Relaxed structures: BeInAlSe4

In BeInAlSe4, one In atom in 8 was replaced by Si or Sn. All runs used one cell of 56 atoms, in which the atoms and the lattice relaxed.

BeInAlSe4 (I-4), relaxed in r2SCAN+D3(BJ) (our DFT code):
{"group": "I-4", "cell": {"a": 5.589, "c": 10.659}, "sites": [["Al", "2c", 0, 0.5, 0.25], ["Be", "2a", 0, 0, 0], ["In", "2d", 0, 0.5, 0.75], ["Se", "8g", 0.2281, 0.2594, 0.1079]]}

BeInAlSe4 (I-4), relaxed in HSE06 (VASP):
{"group": "I-4", "cell": {"a": 5.626, "c": 10.697}, "sites": [["Al", "2c", 0, 0.5, 0.25], ["Be", "2a", 0, 0, 0], ["In", "2d", 0, 0.5, 0.75], ["Se", "8g", 0.2253, 0.2563, 0.109]]}

Si substituting for In in BeInAlSe4 (I-4), 1 in 8, relaxed in r2SCAN (our DFT code):
{"group": "I-4", "cell": {"a": 11.242, "c": 21.388}, "sites": [["Al", "2a", 0, 0, 0], ["Al", "2b", 0, 0, 0.5], ["Al", "4f", 0, 0.5, 0.0022], ["Al", "8g", 0.2473, 0.7477, 0.7522], ["Be", "8g", 0.0028, 0.2479, 0.3743], ["Be", "8g", 0.0061, 0.7452, 0.8758], ["In", "2c", 0, 0.5, 0.25], ["In", "4e", 0, 0, 0.2482], ["In", "8g", 0.2475, 0.7495, 0.4996], ["Se", "8g", 0.1099, 0.1262, 0.9291], ["Se", "8g", 0.1116, 0.6217, 0.4272], ["Se", "8g", 0.1151, 0.1184, 0.4287], ["Se", "8g", 0.1156, 0.6172, 0.9307], ["Se", "8g", 0.1159, 0.3744, 0.8141], ["Se", "8g", 0.1282, 0.8653, 0.3206], ["Se", "8g", 0.1298, 0.8627, 0.8225], ["Se", "8g", 0.134, 0.3586, 0.32], ["Si", "2d", 0, 0.5, 0.75]]}

Si substituting for In in BeInAlSe4 (I-4), 1 in 8, relaxed in PBEsol (our DFT code):
{"group": "I-4", "cell": {"a": 11.144, "c": 21.175}, "sites": [["Al", "2a", 0, 0, 0], ["Al", "2b", 0, 0, 0.5], ["Al", "4f", 0, 0.5, 0.002], ["Al", "8g", 0.2478, 0.7482, 0.7522], ["Be", "8g", 0.0028, 0.248, 0.3744], ["Be", "8g", 0.0058, 0.7451, 0.8755], ["In", "2c", 0, 0.5, 0.25], ["In", "4e", 0, 0, 0.2484], ["In", "8g", 0.2476, 0.7496, 0.4996], ["Se", "8g", 0.1119, 0.1247, 0.9273], ["Se", "8g", 0.1137, 0.62, 0.4256], ["Se", "8g", 0.1154, 0.3821, 0.5712], ["Se", "8g", 0.1167, 0.8826, 0.573], ["Se", "8g", 0.1175, 0.3756, 0.8155], ["Se", "8g", 0.1297, 0.8674, 0.3224], ["Se", "8g", 0.1317, 0.8654, 0.8242], ["Se", "8g", 0.1355, 0.3613, 0.3219], ["Si", "2d", 0, 0.5, 0.75]]}

Si substituting for In in BeInAlSe4 (I-4), 1 in 8, relaxed in HSE06 (VASP):
{"group": "I-4", "cell": {"a": 11.236, "c": 21.329}, "sites": [["Al", "2a", 0, 0, 0], ["Al", "2b", 0, 0, 0.5], ["Al", "4f", 0, 0.5, 0.0022], ["Al", "8g", 0.2473, 0.7477, 0.7521], ["Be", "8g", 0.0027, 0.2479, 0.3743], ["Be", "8g", 0.006, 0.7449, 0.8757], ["In", "2c", 0, 0.5, 0.25], ["In", "4e", 0, 0, 0.2482], ["In", "8g", 0.2475, 0.7496, 0.4998], ["Se", "8g", 0.1094, 0.1269, 0.9291], ["Se", "8g", 0.1113, 0.6224, 0.4273], ["Se", "8g", 0.1146, 0.1189, 0.4286], ["Se", "8g", 0.115, 0.3742, 0.8139], ["Se", "8g", 0.1154, 0.6177, 0.9307], ["Se", "8g", 0.1277, 0.865, 0.3205], ["Se", "8g", 0.1292, 0.8623, 0.8225], ["Se", "8g", 0.1333, 0.3583, 0.32], ["Si", "2d", 0, 0.5, 0.75]]}

Sn substituting for In in BeInAlSe4 (I-4), 1 in 8, relaxed in r2SCAN (our DFT code):
{"group": "I-4", "cell": {"a": 11.3, "c": 21.417}, "sites": [["Al", "2a", 0, 0, 0], ["Al", "2b", 0, 0, 0.5], ["Al", "4f", 0, 0.5, 0.5004], ["Al", "8g", 0.248, 0.252, 0.2503], ["Be", "8g", 0.0004, 0.7496, 0.3752], ["Be", "8g", 0.0015, 0.2479, 0.8755], ["In", "2c", 0, 0.5, 0.25], ["In", "4e", 0, 0, 0.2504], ["In", "8g", 0.2495, 0.7499, 0.0002], ["Se", "8g", 0.1117, 0.6226, 0.9292], ["Se", "8g", 0.1122, 0.122, 0.4297], ["Se", "8g", 0.113, 0.6215, 0.43], ["Se", "8g", 0.114, 0.1196, 0.9296], ["Se", "8g", 0.1278, 0.3637, 0.321], ["Se", "8g", 0.1279, 0.8627, 0.8201], ["Se", "8g", 0.1287, 0.8622, 0.3205], ["Se", "8g", 0.1342, 0.3582, 0.8228], ["Sn", "2d", 0, 0.5, 0.75]]}

Sn substituting for In in BeInAlSe4 (I-4), 1 in 8, relaxed in PBEsol (our DFT code):
{"group": "I-4", "cell": {"a": 11.191, "c": 21.226}, "sites": [["Al", "2a", 0, 0, 0], ["Al", "2b", 0, 0, 0.5], ["Al", "4f", 0, 0.5, 0.5002], ["Al", "8g", 0.248, 0.2519, 0.2501], ["Be", "8g", 0.0003, 0.7497, 0.3752], ["Be", "8g", 0.0014, 0.248, 0.8756], ["In", "2c", 0, 0.5, 0.25], ["In", "4e", 0, 0, 0.2504], ["In", "8g", 0.2496, 0.7499, 0.0003], ["Se", "8g", 0.1139, 0.6209, 0.9276], ["Se", "8g", 0.1146, 0.1201, 0.4279], ["Se", "8g", 0.1153, 0.6198, 0.4282], ["Se", "8g", 0.1164, 0.1177, 0.9278], ["Se", "8g", 0.1297, 0.865, 0.8219], ["Se", "8g", 0.1299, 0.3657, 0.3227], ["Se", "8g", 0.1305, 0.8646, 0.3222], ["Se", "8g", 0.1357, 0.3609, 0.8243], ["Sn", "2d", 0, 0.5, 0.75]]}

Sn substituting for In in BeInAlSe4 (I-4), 1 in 8, relaxed in r2SCAN+D3(BJ) (our DFT code):
{"group": "I-4", "cell": {"a": 11.219, "c": 21.292}, "sites": [["Al", "2a", 0, 0, 0], ["Al", "2b", 0, 0, 0.5], ["Al", "4f", 0, 0.5, 0.5004], ["Al", "8g", 0.248, 0.2519, 0.2503], ["Be", "8g", 0.0004, 0.7496, 0.3752], ["Be", "8g", 0.0015, 0.248, 0.8755], ["In", "2c", 0, 0.5, 0.25], ["In", "4e", 0, 0, 0.2504], ["In", "8g", 0.2495, 0.7498, 0.0002], ["Se", "8g", 0.1127, 0.6216, 0.9287], ["Se", "8g", 0.1132, 0.121, 0.4291], ["Se", "8g", 0.114, 0.6206, 0.4295], ["Se", "8g", 0.115, 0.1186, 0.9291], ["Se", "8g", 0.1288, 0.3646, 0.3215], ["Se", "8g", 0.1289, 0.8636, 0.8206], ["Se", "8g", 0.1297, 0.8632, 0.321], ["Se", "8g", 0.1351, 0.3593, 0.8233], ["Sn", "2d", 0, 0.5, 0.75]]}

Sn substituting for In in BeInAlSe4 (I-4), 1 in 8, relaxed in HSE06 (VASP):
{"group": "I-4", "cell": {"a": 11.294, "c": 21.362}, "sites": [["Al", "2a", 0, 0, 0], ["Al", "2b", 0, 0, 0.5], ["Al", "4f", 0, 0.5, 0.5004], ["Al", "8g", 0.2479, 0.252, 0.2503], ["Be", "8g", 0.0003, 0.7496, 0.3752], ["Be", "8g", 0.0014, 0.248, 0.8755], ["In", "2c", 0, 0.5, 0.25], ["In", "4e", 0, 0, 0.2504], ["In", "8g", 0.2496, 0.7499, 0.0003], ["Se", "8g", 0.1113, 0.6232, 0.9294], ["Se", "8g", 0.1119, 0.1225, 0.4297], ["Se", "8g", 0.1126, 0.6222, 0.4301], ["Se", "8g", 0.1135, 0.1203, 0.9296], ["Se", "8g", 0.1273, 0.3633, 0.321], ["Se", "8g", 0.1273, 0.8622, 0.82], ["Se", "8g", 0.128, 0.8617, 0.3204], ["Se", "8g", 0.1334, 0.358, 0.8227], ["Sn", "2d", 0, 0.5, 0.75]]}
